Relaxed structures from a DFT study of Ga on Si's site in HfSiO4 (I41/amd)

They can include metastable forms and reference structures, such as a clean host or a free molecule. Learned potentials proposed many of the starting structures, and made any amorphous part.

A periodic cell (GaHf16O64Si15, charge -1), relaxed in r2SCAN:
96
Lattice="6.5812 -6.5812 5.9708 6.5812 6.5812 5.9708 -6.5812 -6.5812 5.9708" pbc="T T T"
O -1.217 -1.626 2.655
O 1.218 -1.625 2.656
Si 0 -1.638 3.729
Hf 3.272 1.643 3.769
O 3.291 -2.86 4.15
O 3.308 -0.432 4.15
O 0.001 -2.868 4.798
O -0.001 -0.447 4.834
Hf 0 -4.935 5.225
Si 3.293 -1.644 5.225
O -4.49 -4.937 5.617
O 4.49 -4.936 5.616
O -2.068 -4.936 5.652
O 2.069 -4.937 5.651
O 2.084 1.646 5.719
O 4.52 1.646 5.654
O 2.077 -1.646 6.301
O 4.505 -1.631 6.301
Si -3.298 -4.937 6.721
Si 3.298 -4.936 6.721
Hf 6.583 -1.661 6.678
Hf 0 -1.649 6.702
Si 3.317 1.645 6.749
Hf 6.583 4.957 6.678
O 6.58 -6.219 6.96
O 6.583 -3.649 6.959
O 0.001 -6.15 7.121
O 0.001 -3.723 7.121
O 6.581 0.428 7.14
O 6.581 2.863 7.141
O -3.308 -6.156 7.793
O 3.31 -6.155 7.793
O -3.312 -3.718 7.794
O 3.311 -3.719 7.794
O 3.325 0.425 7.821
O 3.325 2.864 7.821
Hf -3.299 -8.218 8.211
Hf 3.3 -8.218 8.213
Si 0 -4.937 8.207
Ga 6.582 -4.934 8.209
Hf 3.299 -1.655 8.21
Si 6.582 1.645 8.214
O -1.22 -8.193 8.6
O 1.22 -8.193 8.6
O -1.22 -1.681 8.599
O 1.22 -1.68 8.598
O 5.363 -1.665 8.627
O 7.8 -1.665 8.627
O -1.217 -4.936 9.28
O 1.218 -4.936 9.279
O 5.368 1.644 9.299
O 7.795 1.644 9.3
O 5.298 -4.936 9.46
O 7.865 -4.94 9.461
Si 0 -8.202 9.671
Hf 3.309 -4.937 9.744
Si 0 -1.672 9.67
Si 6.581 -1.653 9.699
Hf 3.293 1.646 9.719
Hf 9.869 1.646 9.715
O 3.291 -9.442 10.121
O 3.276 -7.013 10.12
O 3.276 -2.859 10.119
O 9.887 -2.859 10.119
O 3.292 -0.431 10.12
O 9.872 -0.432 10.12
O 0 -9.434 10.702
O 0 -0.439 10.7
O -0.001 -6.998 10.766
O 0 -2.875 10.765
O 6.583 -2.845 10.803
O 6.582 -0.425 10.771
Hf 0.002 -11.519 11.191
Si 3.29 -8.225 11.195
Hf 0.003 -4.936 11.196
Hf 6.581 -4.939 11.2
Si 3.289 -1.647 11.195
Si 9.874 -1.647 11.196
O 2.062 -4.936 11.626
O 4.498 -4.936 11.691
O 2.077 -8.211 12.27
O 4.506 -8.229 12.271
O 2.078 -1.661 12.271
O 11.085 -1.662 12.272
O 4.505 -1.646 12.27
O 8.658 -1.646 12.271
Si 3.265 -4.937 12.721
Hf 6.581 -1.644 12.677
O 6.582 -6.163 13.117
O 6.582 -3.71 13.116
O 3.256 -6.157 13.792
O 3.257 -3.716 13.792
Hf 3.281 -8.236 14.177
Si 6.581 -4.936 14.181
O 5.355 -4.936 15.246
O 7.808 -4.936 15.245

A periodic cell (GaHf16O64Si15, charge +1), relaxed in r2SCAN:
96
Lattice="6.5812 -6.5812 5.9708 6.5812 6.5812 5.9708 -6.5812 -6.5812 5.9708" pbc="T T T"
O -1.249 -1.77 2.712
O 1.182 -1.592 2.658
Si -0.017 -1.652 3.767
Hf 3.395 1.629 3.812
O 3.27 -2.862 4.115
O 3.3 -0.437 4.166
O 0.03 -2.875 4.833
O -0.005 -0.453 4.866
Hf 0.007 -4.931 5.223
Si 3.275 -1.663 5.224
O -2.117 -4.929 5.643
O 2.066 -4.912 5.615
O 4.488 -4.949 5.573
O 4.578 1.65 5.674
O -4.616 -5.019 5.762
O 2.148 1.622 5.765
O 2.076 -1.669 6.334
O 4.502 -1.635 6.28
Hf 6.567 -1.547 6.638
Si -3.315 -4.957 6.743
Si 3.293 -4.954 6.679
Hf 0 -1.645 6.751
Si 3.386 1.631 6.782
Hf 6.529 4.908 6.803
O 6.513 -3.579 6.861
O 0 -6.13 7.104
O 0.007 -3.702 7.14
O 6.614 0.475 7.123
O 6.6 2.887 7.141
O 6.027 -6.093 7.61
O 3.19 -6.183 7.74
O -3.266 -6.158 7.832
O 3.348 -3.754 7.786
O -3.371 -3.729 7.812
O 3.374 0.415 7.85
O 3.354 2.848 7.848
Hf -3.299 -8.228 8.201
Hf 3.267 -8.25 8.211
Si 0.025 -4.925 8.196
Ga 7.015 -4.558 8.178
Hf 3.291 -1.656 8.217
Si 6.595 1.665 8.22
O 1.205 -8.159 8.565
O -1.23 -8.142 8.566
O 7.789 -1.728 8.606
O 5.36 -1.618 8.588
O -1.211 -1.578 8.664
O 1.211 -1.583 8.68
O 5.424 -5.451 8.882
O -1.165 -4.905 9.294
O 1.247 -4.921 9.273
O 5.388 1.645 9.309
O 7.816 1.652 9.278
Si -0.012 -8.127 9.63
Hf 3.277 -4.99 9.62
O 7.949 -4.978 9.554
Si 6.561 -1.67 9.676
Hf 3.313 1.624 9.726
Hf 9.87 1.644 9.661
Si -0.006 -1.559 9.771
O 3.293 -7.04 10.088
O 3.292 -2.889 10.094
O 9.933 -2.867 10.12
O 3.266 -0.442 10.137
O 9.839 -0.433 10.104
O 3.218 -9.478 10.154
O -0.018 -9.367 10.645
O 0.005 -6.94 10.743
O 6.502 -2.95 10.683
O -0.005 -2.81 10.815
O 6.59 -0.465 10.771
O -0.032 -0.363 10.921
Hf -0.05 -11.372 11.09
Si 3.283 -8.239 11.198
Hf 0.065 -4.877 11.194
Si 3.258 -1.676 11.194
Si 9.865 -1.652 11.191
Hf 6.718 -4.986 11.276
O 4.573 -4.964 11.474
O 2.127 -4.939 11.573
O 8.628 -1.712 12.237
O 4.505 -8.263 12.282
O 2.067 -8.174 12.268
O 4.49 -1.665 12.253
O 2.045 -1.644 12.293
O 11.063 -1.642 12.302
Si 3.375 -4.942 12.619
Hf 6.56 -1.629 12.654
O 6.616 -6.139 13.123
O 6.61 -3.703 13.086
O 3.355 -6.148 13.724
O 3.35 -3.724 13.709
Hf 3.296 -8.221 14.177
Si 6.615 -4.906 14.173
O 5.38 -4.902 15.224
O 7.815 -4.913 15.268

A periodic cell (GaHf16O64Si15, charge -3), relaxed in r2SCAN:
96
Lattice="6.5812 -6.5812 5.9708 6.5812 6.5812 5.9708 -6.5812 -6.5812 5.9708" pbc="T T T"
O -1.223 -1.578 2.653
O 1.217 -1.649 2.656
Si -0.001 -1.638 3.722
Hf 3.109 1.646 3.733
O 3.28 -2.835 4.127
O 3.296 -0.424 4.15
O 0.005 -2.874 4.792
O -0.001 -0.47 4.84
Si 3.285 -1.642 5.22
Hf 0.132 -4.936 5.263
O 4.524 -4.936 5.404
O -4.423 -4.936 5.563
O -2.015 -4.936 5.668
O 2.198 -4.936 5.68
O 2.098 1.646 5.716
O 4.529 1.645 5.671
O 4.498 -1.685 6.299
O 2.069 -1.615 6.289
Si -3.27 -4.936 6.709
Hf 6.591 -1.703 6.675
Hf 0.006 -1.639 6.701
Si 3.328 1.645 6.75
Hf 6.591 4.994 6.675
Si 3.591 -4.935 6.828
O 6.731 -6.22 6.945
O 6.732 -3.651 6.944
O 0.026 -6.151 7.134
O 0.026 -3.72 7.134
O 6.585 0.423 7.15
O 6.585 2.868 7.151
O -3.32 -6.161 7.772
O 3.083 -6.2 7.837
O -3.319 -3.711 7.772
O 3.081 -3.671 7.837
O 3.335 0.42 7.815
O 3.335 2.871 7.816
Ga 5.716 -4.935 7.862
Hf -3.311 -8.215 8.215
Hf 3.273 -8.188 8.214
Si -0.022 -4.936 8.223
Hf 3.273 -1.684 8.214
Si 6.591 1.645 8.217
O -1.232 -8.189 8.595
O 1.205 -8.215 8.605
O -1.232 -1.682 8.595
O 1.206 -1.655 8.605
O 5.359 -1.712 8.623
O 7.798 -1.641 8.627
O -1.257 -4.936 9.266
O 1.153 -4.936 9.342
O 5.383 1.645 9.3
O 7.798 1.645 9.316
O 7.778 -4.936 9.425
O 5.249 -4.939 9.613
Si -0.016 -8.201 9.666
Si -0.016 -1.67 9.666
Si 6.58 -1.652 9.693
Hf 3.342 1.645 9.705
Hf 9.886 1.645 9.726
Hf 3.235 -4.935 9.784
O 3.308 -9.437 10.12
O 3.264 -7.012 10.148
O 3.265 -2.859 10.148
O 9.877 -2.866 10.12
O 9.861 -0.455 10.098
O 3.308 -0.435 10.12
O -0.004 -9.44 10.68
O -0.004 -0.431 10.68
O -0.017 -7.009 10.768
O -0.018 -2.863 10.768
O 6.579 -2.822 10.81
O 6.585 -0.417 10.763
Hf 0.072 -11.517 11.149
Hf 6.608 -4.936 11.128
Si 3.296 -8.231 11.204
Hf -0.045 -4.936 11.196
Si 3.297 -1.64 11.204
Si 9.867 -1.648 11.191
O 2.046 -4.936 11.64
O 4.498 -4.935 11.762
O 2.082 -8.21 12.269
O 4.511 -8.234 12.274
O 2.082 -1.662 12.269
O 8.65 -1.675 12.26
O 4.511 -1.638 12.274
O 11.079 -1.605 12.27
Si 3.251 -4.936 12.743
Hf 6.587 -1.651 12.671
O 6.629 -6.176 13.098
O 6.63 -3.695 13.099
O 3.221 -6.169 13.794
O 3.221 -3.703 13.794
Si 6.614 -4.936 14.138
Hf 3.27 -8.238 14.187
O 5.371 -4.935 15.154
O 7.835 -4.936 15.223

A periodic cell (GaHf42O168Si41, charge -1), relaxed in r2SCAN:
252
Lattice="-13.1625 0 5.9708 -6.5812 -13.1625 0 3.2906 3.2906 14.927" pbc="T T T"
O -4.5 -8.207 0.323
Si -3.289 -4.936 0.747
O -6.582 -12.802 0.983
O -6.581 -10.233 0.982
O -9.859 -12.736 1.828
O -3.289 -6.152 1.826
O -3.291 -3.719 1.826
Ga -6.584 -11.517 2.239
Si -6.58 -4.935 2.235
Hf -3.279 -1.636 2.239
O -7.799 -8.239 2.65
O -5.363 -8.238 2.65
O -1.217 -1.633 2.65
O -5.36 -1.644 2.651
O -11.956 -11.517 3.326
O -7.796 -4.933 3.317
O -5.364 -4.932 3.316
O -7.868 -11.516 3.496
Si -6.581 -8.23 3.727
Hf -9.87 -4.939 3.729
Hf -3.29 -4.935 3.727
Si -6.575 -1.644 3.732
Hf -9.857 -11.517 3.779
O -3.294 -7.004 4.149
O -9.862 -2.866 4.138
O -3.287 -2.867 4.148
O -9.891 -9.435 4.157
O -9.867 -7.006 4.15
O -3.309 -0.437 4.155
O -13.163 -9.444 4.814
O -6.582 -9.422 4.835
O -13.159 -7.013 4.811
O -6.582 -7.002 4.8
O -6.577 -2.862 4.809
O -6.581 -0.431 4.814
O 0 -0.449 4.835
Hf -13.167 -11.518 5.224
Hf -6.583 -11.516 5.237
Si -9.876 -8.221 5.231
Hf -13.162 -4.941 5.23
Hf -6.581 -4.938 5.22
Si -3.294 -1.651 5.229
Si -9.866 -1.65 5.219
O -17.651 -11.518 5.614
O -15.232 -11.517 5.649
O -11.086 -4.937 5.637
O -8.655 -4.933 5.638
O -4.508 -4.934 5.636
O -2.073 -4.935 5.637
O -11.107 -11.516 5.662
O -8.67 -11.516 5.718
O -15.233 -8.229 6.301
O -11.091 -8.219 6.313
O -8.662 -8.223 6.314
O -4.502 -8.223 6.312
O -11.08 -1.665 6.293
O -4.51 -1.652 6.31
O -8.651 -1.643 6.299
O -2.08 -1.648 6.312
Si -16.459 -11.516 6.722
Hf -13.165 -8.23 6.721
Hf -6.583 -8.231 6.712
Si -9.871 -4.932 6.718
Si -3.291 -4.935 6.713
Hf -13.162 -1.629 6.672
Hf -6.583 -1.645 6.719
Si -9.9 -11.515 6.751
O -13.164 -10.301 7.138
O -6.586 -10.29 7.149
O -13.163 -6.161 7.133
O -6.586 -6.153 7.124
O -13.162 -3.731 7.125
O -6.586 -3.719 7.127
O -6.583 0.427 7.137
O -0.003 0.42 7.149
O -16.468 -10.298 7.799
O -9.905 -10.296 7.828
O -3.289 -6.151 7.792
O -9.874 -6.148 7.798
O -9.871 -3.717 7.798
O -3.293 -3.719 7.793
O -9.885 0.428 7.798
O -3.324 0.429 7.827
Si -13.167 -11.518 8.217
Hf -16.464 -8.235 8.21
Hf -9.873 -8.223 8.219
Hf -3.291 -8.226 8.215
Si -13.163 -4.938 8.207
Si -6.586 -4.937 8.203
Hf -9.882 -1.634 8.209
Hf -3.292 -1.642 8.215
Si -0.003 1.646 8.211
O -14.382 -8.226 8.623
O -11.948 -8.224 8.63
O -7.801 -8.222 8.626
O -5.365 -8.223 8.625
O -11.944 -1.633 8.62
O -7.801 -1.647 8.621
O -5.368 -1.647 8.626
O -1.218 -1.648 8.623
O -14.375 -11.517 9.298
O -11.949 -11.516 9.298
O -14.379 -4.941 9.288
O -11.947 -4.941 9.288
O -7.8 -4.937 9.285
O -5.368 -4.937 9.277
O -1.219 1.645 9.294
O 1.218 1.646 9.285
O -18.461 -11.517 9.466
Hf -16.473 -11.516 9.748
Si -13.168 -8.226 9.704
Si -6.582 -8.226 9.702
Hf -9.874 -4.933 9.701
Hf -3.29 -4.931 9.686
Si -13.162 -1.641 9.697
Si -6.587 -1.645 9.701
Si 0.001 -1.646 9.699
Hf -3.295 1.649 9.718
O -16.436 -9.434 10.126
O -9.87 -9.438 10.129
O -9.872 -7.006 10.12
O -3.29 -7.006 10.11
O -9.876 -2.866 10.119
O -3.291 -2.854 10.107
O -9.853 -0.436 10.125
O -3.289 -0.425 10.125
O -13.164 -9.44 10.787
O -6.584 -9.443 10.78
O -13.167 -7.009 10.783
O -6.584 -7.008 10.779
O -13.162 -2.869 10.77
O -6.588 -2.862 10.779
O -6.583 -0.431 10.784
O -0.001 -0.431 10.779
Si -16.451 -8.22 11.2
Si -9.87 -8.22 11.203
Si -3.291 -8.223 11.193
Hf -13.163 -4.933 11.192
Hf -6.582 -4.936 11.187
Si -9.868 -1.65 11.2
Si -3.29 -1.644 11.196
Hf -6.582 1.646 11.192
Hf 0.001 1.645 11.189
O -15.219 -11.518 11.631
O -11.089 -4.938 11.608
O -8.657 -4.936 11.607
O -4.508 -4.901 11.577
O -2.072 -4.902 11.577
O -4.507 1.647 11.613
O -2.074 1.647 11.613
O 2.074 1.61 11.583
O -17.658 -11.518 11.687
O -15.234 -8.218 12.281
O -11.088 -8.221 12.278
O -8.654 -8.22 12.282
O -4.517 -8.222 12.256
O -8.653 -1.653 12.281
O -11.082 -1.649 12.283
O -4.507 -1.645 12.272
O -2.072 -1.646 12.273
Hf -13.161 -8.225 12.69
Hf -6.575 -8.226 12.693
Si -9.872 -4.938 12.687
Si -3.29 -4.908 12.653
Hf -13.162 -1.639 12.682
Hf -6.58 -1.646 12.688
Hf 0.002 -1.646 12.684
Si -9.846 1.645 12.719
Si -3.289 1.647 12.692
O -13.152 -10.299 13.104
O -6.582 -10.306 13.093
O -13.156 -6.152 13.098
O -6.584 -6.146 13.092
O -13.158 -3.718 13.095
O -6.587 -3.718 13.094
O -6.572 0.427 13.103
O -0.005 0.426 13.094
O -3.291 -6.138 13.687
O -3.29 -3.701 13.744
O -16.419 -10.299 13.792
O -9.872 -10.298 13.769
O -9.873 -6.154 13.767
O -9.87 -3.723 13.767
O -9.837 0.425 13.793
O -3.289 0.43 13.768
Hf -9.869 -8.226 14.186
Hf -3.291 -8.226 14.168
Si -13.158 -4.933 14.175
Si -6.586 -4.933 14.175
Hf -9.87 -1.65 14.187
Hf -3.288 -1.644 14.185
Si -6.571 1.645 14.18
Si -0.003 1.642 14.175
O -14.376 -8.223 14.594
O -11.945 -8.225 14.595
O -7.805 -8.227 14.606
O -5.385 -8.226 14.57
O -7.794 -1.654 14.595
O -11.943 -1.649 14.594
O -5.363 -1.647 14.592
O -1.213 -1.642 14.592
O -14.376 -4.934 15.247
O -5.372 -4.918 15.25
O 1.21 1.625 15.25
O -11.943 -4.934 15.257
O -7.802 -4.941 15.256
O -7.785 1.644 15.26
O -5.355 1.644 15.26
O -1.219 1.649 15.255
Hf -3.29 -4.953 15.627
Si -13.161 -8.226 15.675
Si -6.577 -8.227 15.679
Hf -9.869 -4.941 15.674
Si -6.577 -1.652 15.674
Hf -9.866 1.64 15.674
Hf -3.284 1.648 15.677
O -16.453 -9.443 16.09
O -9.877 -9.442 16.09
O -9.878 -7.012 16.09
O -9.869 -2.871 16.087
O -3.289 -2.852 16.08
O -9.87 -0.443 16.087
O -3.289 -0.421 16.089
O -13.16 -9.445 16.75
O -13.161 -7.007 16.749
O -13.159 -2.862 16.749
O -6.575 -0.433 16.75
O -6.569 -7.009 16.756
O -6.579 -2.866 16.755
Si -9.875 -8.227 17.173
Hf -13.16 -4.935 17.158
Hf -6.57 -4.947 17.167
Si -9.87 -1.656 17.167
Hf -6.575 1.643 17.16
O -11.085 -4.937 17.578
O -8.652 -4.938 17.578
O -8.65 1.61 17.553
O -4.501 1.646 17.579
O -15.228 -8.223 18.227
O -11.098 -8.226 18.247
O -11.088 -1.657 18.244
O -8.652 -1.657 18.244
Si -9.87 1.617 18.628
Hf -13.169 -8.227 18.664
Si -9.868 -4.939 18.659
O -13.16 -6.146 19.063
O -13.155 -3.718 19.064
O -6.578 2.855 19.063
O -9.87 0.408 19.716
O -9.87 2.848 19.659
Si -13.157 -4.933 20.146
O -11.946 -1.649 20.563

A periodic cell (GaHf42O168Si41, charge -3), relaxed in r2SCAN:
252
Lattice="-13.1625 0 5.9708 -6.5812 -13.1625 0 3.2906 3.2906 14.927" pbc="T T T"
O -4.488 -8.186 0.311
Si -3.289 -4.932 0.746
O -6.439 -12.798 0.967
O -6.436 -10.235 0.966
O -3.282 -6.15 1.823
O -3.285 -3.718 1.823
O -10.103 -12.784 1.875
Ga -7.462 -11.514 1.886
Si -6.581 -4.943 2.231
Hf -3.306 -1.6 2.247
O -7.802 -8.298 2.648
O -5.355 -8.2 2.649
O -1.224 -1.575 2.646
O -5.38 -1.688 2.658
O -7.795 -4.932 3.315
O -5.364 -4.932 3.312
O -12.003 -11.518 3.399
O -5.38 -11.513 3.459
O -7.906 -11.517 3.645
Si -6.577 -8.24 3.716
Hf -9.868 -4.949 3.72
Hf -3.286 -4.929 3.713
Si -6.588 -1.655 3.738
Hf -9.913 -11.517 3.832
O -3.277 -6.994 4.15
O -9.858 -2.874 4.128
O -9.909 -9.432 4.198
O -9.861 -7.001 4.165
O -3.284 -2.871 4.16
O -3.331 -0.438 4.196
O -13.168 -9.431 4.822
O -13.169 -7.001 4.822
O -6.595 -6.997 4.782
O -6.59 -2.87 4.816
O -6.589 -0.44 4.821
O -6.562 -9.398 4.853
O 0.014 -0.472 4.851
Hf -13.178 -11.516 5.24
Hf -6.552 -11.516 5.159
Hf -13.162 -4.927 5.238
Hf -6.582 -4.945 5.216
Si -9.861 -1.658 5.209
Si -3.299 -1.662 5.245
Si -9.876 -8.209 5.251
O -17.611 -11.518 5.555
O -11.085 -4.935 5.637
O -8.654 -4.933 5.638
O -4.507 -4.93 5.631
O -2.067 -4.927 5.632
O -15.225 -11.517 5.655
O -11.12 -11.514 5.698
O -8.67 -11.513 5.795
O -15.225 -8.226 6.296
O -11.093 -8.201 6.33
O -8.662 -8.214 6.331
O -4.484 -8.211 6.308
O -11.073 -1.688 6.28
O -4.517 -1.669 6.325
O -2.087 -1.655 6.329
O -8.649 -1.647 6.292
Si -16.474 -11.515 6.714
Hf -13.164 -8.227 6.731
Hf -6.572 -8.244 6.707
Si -9.87 -4.929 6.717
Si -3.287 -4.931 6.703
Hf -13.151 -1.577 6.664
Hf -6.59 -1.645 6.724
Si -9.908 -11.512 6.786
O -13.166 -10.296 7.145
O -13.158 -6.156 7.138
O -6.58 -6.153 7.117
O -13.17 -3.726 7.12
O -6.586 -3.721 7.127
O -6.587 0.425 7.144
O -6.566 -10.278 7.161
O 0.011 0.406 7.16
O -16.477 -10.286 7.773
O -9.871 -6.143 7.801
O -3.277 -6.146 7.777
O -9.863 -3.716 7.798
O -3.291 -3.72 7.791
O -9.897 0.418 7.772
O -9.933 -10.29 7.859
O -3.355 0.426 7.855
Si -13.188 -11.517 8.227
Si -6.586 -11.518 8.199
Hf -16.467 -8.237 8.206
Hf -9.865 -8.22 8.23
Hf -3.26 -8.227 8.192
Si -13.159 -4.928 8.205
Si -6.582 -4.941 8.199
Hf -9.894 -1.628 8.203
Hf -3.296 -1.64 8.223
O -14.378 -8.22 8.625
O -11.943 -8.216 8.64
O -7.788 -8.22 8.622
O -5.339 -8.215 8.621
O -11.941 -1.669 8.618
O -7.805 -1.651 8.62
O -5.373 -1.655 8.632
O -1.221 -1.648 8.63
O -14.391 -11.516 9.301
O -11.958 -11.516 9.302
O -14.374 -4.939 9.287
O -11.941 -4.935 9.287
O -7.797 -4.937 9.281
O -5.359 -4.94 9.265
O -1.226 1.64 9.286
O 1.218 1.642 9.279
Hf -16.637 -11.515 9.708
Si -13.166 -8.219 9.71
Si -6.564 -8.224 9.692
Hf -9.868 -4.927 9.7
Hf -3.282 -4.93 9.673
Si -13.163 -1.632 9.686
Si -6.594 -1.649 9.703
Si 0.002 -1.645 9.697
Hf -3.308 1.651 9.73
O -16.45 -9.426 10.113
O -9.849 -9.432 10.141
O -9.852 -7.003 10.124
O -3.239 -7.002 10.072
O -9.871 -2.871 10.123
O -3.288 -2.853 10.104
O -9.877 -0.443 10.113
O -3.291 -0.428 10.135
O -6.58 -9.453 10.751
O -13.153 -9.432 10.79
O -13.16 -7 10.783
O -6.58 -6.997 10.753
O -13.178 -2.873 10.753
O -6.592 -2.867 10.778
O -6.581 -0.439 10.786
O -0.001 -0.432 10.778
Hf -13.191 -11.514 11.171
Si -16.436 -8.218 11.192
Si -9.858 -8.214 11.215
Si -3.257 -8.222 11.151
Hf -13.158 -4.927 11.188
Hf -6.579 -4.942 11.188
Si -9.871 -1.648 11.194
Si -3.288 -1.649 11.2
Hf -0.002 1.65 11.179
O -15.201 -11.524 11.647
O -11.084 -4.947 11.61
O -8.656 -4.927 11.602
O -4.5 -4.901 11.555
O -2.062 -4.891 11.561
O -2.08 1.633 11.611
O 2.078 1.61 11.562
O -4.509 1.656 11.616
O -17.647 -11.524 11.693
O -4.496 -8.22 12.163
O -15.216 -8.224 12.272
O -11.076 -8.212 12.275
O -8.643 -8.216 12.296
O -11.079 -1.657 12.284
O -4.507 -1.653 12.272
O -2.069 -1.651 12.273
O -8.653 -1.647 12.274
Si -3.284 -4.903 12.635
Hf -13.119 -8.227 12.698
Hf -6.555 -8.227 12.695
Si -9.865 -4.943 12.69
Hf -13.163 -1.626 12.675
Hf -6.579 -1.646 12.685
Hf 0.004 -1.644 12.683
Si -9.83 1.638 12.711
Si -3.292 1.647 12.696
O -13.14 -10.298 13.102
O -6.604 -10.333 13.055
O -13.146 -6.146 13.096
O -6.6 -6.121 13.057
O -13.149 -3.713 13.088
O -6.565 -3.709 13.1
O -6.565 0.42 13.102
O 0.016 0.415 13.099
O -3.271 -6.142 13.648
O -3.294 -3.703 13.728
O -16.414 -10.302 13.782
O -9.847 -10.301 13.778
O -9.846 -6.153 13.777
O -9.876 -3.723 13.762
O -9.836 0.42 13.792
O -3.3 0.421 13.763
Hf -3.236 -8.225 14.132
Hf -9.726 -8.227 14.226
Si -13.145 -4.928 14.168
Si -6.587 -4.938 14.172
Hf -9.871 -1.655 14.182
Hf -3.292 -1.656 14.192
Si -6.561 1.643 14.17
Si -0.008 1.646 14.169
O -5.358 -8.229 14.357
O -14.336 -8.221 14.58
O -11.892 -8.224 14.597
O -7.683 -8.226 14.638
O -11.94 -1.652 14.596
O -7.796 -1.657 14.592
O -5.366 -1.649 14.589
O -1.213 -1.644 14.59
O -5.375 -4.982 15.248
O -14.366 -4.925 15.238
O -7.81 -4.897 15.241
O -7.776 1.64 15.248
O -1.231 1.603 15.238
O 1.205 1.691 15.245
O -11.933 -4.929 15.254
O -5.349 1.641 15.255
Hf -3.276 -5.003 15.619
Si -13.116 -8.226 15.66
Hf -9.855 -4.94 15.679
Si -6.579 -1.66 15.671
Hf -9.863 1.636 15.656
Hf -3.277 1.642 15.68
Si -6.299 -8.226 15.788
O -16.406 -9.446 16.053
O -9.845 -9.448 16.108
O -9.845 -7.007 16.109
O -9.875 -2.868 16.083
O -3.298 -2.856 16.076
O -9.868 -0.446 16.084
O -3.297 -0.428 16.085
O -13.142 -9.448 16.735
O -13.143 -7.003 16.735
O -13.155 -2.862 16.745
O -6.576 -0.435 16.741
O -6.815 -6.962 16.805
O -6.575 -2.867 16.754
Hf -6.572 1.641 17.148
Si -9.858 -8.228 17.185
Hf -6.594 -4.984 17.179
Hf -13.152 -4.936 17.153
Si -9.869 -1.657 17.166
O -8.645 1.598 17.537
O -11.089 -4.936 17.582
O -8.669 -4.892 17.588
O -4.51 1.645 17.581
O -15.199 -8.223 18.191
O -11.104 -8.226 18.235
O -11.087 -1.656 18.241
O -8.651 -1.655 18.243
Si -9.867 1.612 18.609
Hf -13.151 -8.228 18.651
Si -9.877 -4.924 18.668
O -13.151 -6.14 19.054
O -13.146 -3.713 19.057
O -6.574 2.845 19.051
O -9.853 2.853 19.62
O -9.878 0.409 19.7
Si -13.147 -4.927 20.14
O -11.947 -1.651 20.559

A periodic cell (GaHf16O64Si15, charge -3), relaxed in r2SCAN:
96
Lattice="6.5812 -6.5812 5.9708 6.5812 6.5812 5.9708 -6.5812 -6.5812 5.9708" pbc="T T T"
O -1.272 -1.92 2.709
O 1.237 -1.651 2.688
Si -0.037 -1.611 3.707
Hf 3.208 1.649 3.743
O 3.305 -0.431 4.137
O 3.308 -2.859 4.174
O 0.05 -2.83 4.83
O -0.081 -0.433 4.836
Hf 0.038 -4.903 5.222
Si 3.296 -1.63 5.23
O -4.339 -4.597 5.504
O 4.533 -4.981 5.632
O -2.004 -4.922 5.662
O 2.11 -4.937 5.654
O 2.073 1.641 5.692
O 4.507 1.647 5.651
O 2.075 -1.602 6.303
O 4.5 -1.63 6.314
O -5.713 -6.17 6.572
Si -3.276 -4.893 6.696
Si 3.338 -4.924 6.732
Hf 6.567 -1.809 6.72
Hf -0.009 -1.629 6.701
Si 3.302 1.645 6.732
Hf 6.594 5.152 6.768
O 6.52 -3.783 7.018
O 0.028 -6.135 7.129
O 0.03 -3.711 7.129
O 6.62 2.87 7.113
O 6.585 0.414 7.154
O -3.271 -6.148 7.741
O 3.308 -6.122 7.832
O -3.301 -3.717 7.822
O 3.291 -3.682 7.773
O 3.326 0.432 7.815
O 3.286 2.871 7.795
Hf -3.297 -8.217 8.201
Hf 3.316 -8.203 8.213
Ga 6.42 -5.561 8.162
Si 0.001 -4.923 8.223
Hf 3.275 -1.635 8.224
Si 6.607 1.661 8.191
O -1.215 -8.196 8.606
O 1.224 -8.174 8.613
O -1.244 -1.714 8.561
O 7.789 -1.689 8.623
O 1.194 -1.629 8.619
O 5.342 -1.655 8.659
O -1.233 -4.935 9.269
O 1.215 -4.914 9.294
O 5.397 1.673 9.296
O 7.817 1.665 9.299
O 7.816 -4.995 9.4
O 5.277 -4.717 9.502
Si 0.003 -8.171 9.688
Si -0.055 -1.671 9.676
Si 6.58 -1.638 9.705
Hf 9.908 1.647 9.728
Hf 3.332 1.705 9.694
Hf 3.329 -4.896 9.762
O 3.287 -9.378 10.067
O 3.311 -6.977 10.139
O 9.881 -2.852 10.144
O 3.253 -2.81 10.103
O 9.865 -0.434 10.109
O 3.252 -0.379 10.172
O 0.022 -9.406 10.723
O -0.021 -2.879 10.741
O -0.209 -0.423 10.66
O -0.009 -6.974 10.769
O 6.633 -2.799 10.834
O 6.601 -0.397 10.76
Hf 6.567 -4.892 11.138
Hf 0.117 -11.503 11.19
Si 3.275 -8.209 11.189
Hf -0.006 -4.909 11.218
Si 3.281 -1.629 11.212
Si 9.891 -1.628 11.209
O 2.075 -4.924 11.634
O 4.504 -4.923 11.724
O 2.067 -8.221 12.272
O 4.485 -8.249 12.267
O 2.113 -1.782 12.311
O 4.531 -1.635 12.253
O 8.672 -1.612 12.281
O 11.088 -1.598 12.302
Si 3.264 -4.929 12.737
Hf 6.599 -1.625 12.689
O 6.575 -6.157 13.112
O 6.611 -3.688 13.116
O 3.251 -6.163 13.792
O 3.281 -3.722 13.821
Hf 3.273 -8.237 14.18
Si 6.587 -4.926 14.167
O 5.352 -4.896 15.211
O 7.823 -4.945 15.227
